Relaxed structures: Sc2GaAlO6

Biaxial strain was applied to Sc2GaAlO6 in the (11-20) plane. Positive strain is tensile. The atoms and the rest of the lattice relaxed, so that the only stress is the imposed one.

Sc2GaAlO6 (P-6m2), -1.2% biaxial strain in the (11-20) plane, relaxed in PBEsol (VASP):
{"group": "Amm2", "cell": {"a": 11.48, "b": 3.295, "c": 5.573}, "sites": [["Al", "2b", 0.5, 0, 0.6686], ["Ga", "2a", 0, 0, 0.3315], ["O", "2a", 0, 0, 0.9947], ["O", "2b", 0.5, 0, 0.0047], ["O", "4c", 0.1694, 0, 0.3347], ["O", "4c", 0.3399, 0, 0.6653], ["Sc", "4c", 0.255, 0, 0.0002]]}

Sc2GaAlO6 (P-6m2), -2.4% biaxial strain in the (11-20) plane, relaxed in PBEsol (VASP):
{"group": "Amm2", "cell": {"a": 11.34, "b": 3.338, "c": 5.505}, "sites": [["Al", "2b", 0.5, 0, 0.6709], ["Ga", "2a", 0, 0, 0.3292], ["O", "2a", 0, 0, 0.9885], ["O", "2b", 0.5, 0, 0.0101], ["O", "4c", 0.1697, 0, 0.3365], ["O", "4c", 0.3394, 0, 0.6637], ["Sc", "4c", 0.2549, 0, 0.0005]]}

Sc2GaAlO6 (P-6m2), -3.6% biaxial strain in the (11-20) plane, relaxed in PBEsol (VASP):
{"group": "Amm2", "cell": {"a": 11.201, "b": 3.385, "c": 5.438}, "sites": [["Al", "2b", 0.5, 0, 0.6736], ["Ga", "2a", 0, 0, 0.3263], ["O", "2a", 0, 0, 0.9815], ["O", "2b", 0.5, 0, 0.0162], ["O", "4c", 0.1701, 0, 0.3387], ["O", "4c", 0.3389, 0, 0.6618], ["Sc", "4c", 0.2549, 0, 0.0008]]}

Sc2GaAlO6 (P-6m2), -3.6% biaxial strain in the (11-20) plane, other dimensions held, relaxed in PBEsol (VASP):
{"group": "Amm2", "cell": {"a": 11.201, "b": 3.257, "c": 5.438}, "sites": [["Al", "2b", 0.5, 0, 0.6693], ["Ga", "2a", 0, 0, 0.3307], ["O", "2a", 0, 0, 0.9916], ["O", "2b", 0.5, 0, 0.0074], ["O", "4c", 0.1694, 0, 0.3363], ["O", "4c", 0.3395, 0, 0.6639], ["Sc", "4c", 0.2549, 0, 0.0003]]}
